Sc2In3 (P4/m)

The starting structure is a calculated one, made by putting other elements into a structure from the Materials Project or the Crystallography Open Database and relaxing it with the learned potential PET-OMat.

Structure relaxed by r2SCAN in our DFT code. Also run on that structure: the hybrid HSE06 (our DFT code). Relaxed separately: PBEsol (our DFT code).

Computing times, on virtual CPUs of a shared AMD EPYC server
Method | k-points | One run
r2SCAN (our DFT code) | 5×5×8 | 59 s on 1 CPU
r2SCAN (VASP) | 5×5×8 | not given
PBEsol (our DFT code) | 5×5×8 | 38 s on 1 CPU
v2-sregTM (VASP) | 5×5×8 | not given
r2SCAN+SOC (our DFT code) | 5×5×8 | 78 s on 2 CPUs
HSE06 (our DFT code) | 5×5×8 | 58 s on 8 CPUs
One run is the wall time to compute the 10-atom cell from scratch, at fixed geometry with those k-points, plus any analysis of its bands, orbitals and charges, which differs between methods.

HSE06 tends to make a metal's bands too wide and its moments too large, so a GGA is often nearer to measurement. The density of states is a broadened average over interpolated bands, and can be 20% or more from the value at the Fermi level itself.

Formation energy (eV/atom): r2SCAN gives −0.498, PBEsol gives −0.452
Volume per atom (Å³): r2SCAN gives 22.59, PBEsol gives 21.91
Bulk modulus (GPa): PBEsol gives 71
Density of states at E_F (states/eV per atom): r2SCAN gives 0.65, HSE06 gives 0.51, PBEsol gives 0.72
Shear modulus (GPa): PBEsol gives 42

It has no band gap in r2SCAN, and the states at the Fermi level are mainly Sc d. It has none in HSE06 either. The machine-learned potential SevenNet-0 disagrees on the shear modulus, giving 14 GPa.

At 0 K, PBEsol finds no imaginary vibration at the zone centre.

The crystal is tetragonal (P4/m). Its primitive cell in JSON:
{"lattice_angstrom": [[7.1606, 0.0, 0.0], [0.0, 7.1606, 0.0], [0.0, 0.0, 4.4063]], "species": ["Sc", "Sc", "Sc", "Sc", "In", "In", "In", "In", "In", "In"], "fractional": [[0.1965, 0.3757, 0.0], [0.8035, 0.6243, 0.0], [0.6243, 0.1965, 0.0], [0.3757, 0.8035, 0.0], [0.0, 0.0, 0.0], [0.5, 0.5, 0.5], [0.1039, 0.6839, 0.5], [0.8961, 0.3161, 0.5], [0.3161, 0.1039, 0.5], [0.6839, 0.8961, 0.5]]}